Relaxed structures: NdScSb

In NdScSb, every Nd atom was replaced by Pr, Gd or Lu. Each began in the structure of NdScSb, and the atoms and the lattice relaxed within its symmetry.

LuScSb (I4/mmm), relaxed in r2SCAN (our DFT code):
{"group": "I4/mmm", "cell": {"a": 4.281, "c": 16.038}, "sites": [["Lu", "4e", 0, 0, 0.1751], ["Sb", "4e", 0, 0, 0.3652], ["Sc", "4c", 0, 0.5, 0]]}

LuScSb (I4/mmm), relaxed in SCAN+rVV10 (VASP):
{"group": "I4/mmm", "cell": {"a": 4.235, "c": 15.98}, "sites": [["Lu", "4e", 0, 0, 0.176], ["Sb", "4e", 0, 0, 0.3648], ["Sc", "4c", 0, 0.5, 0]]}
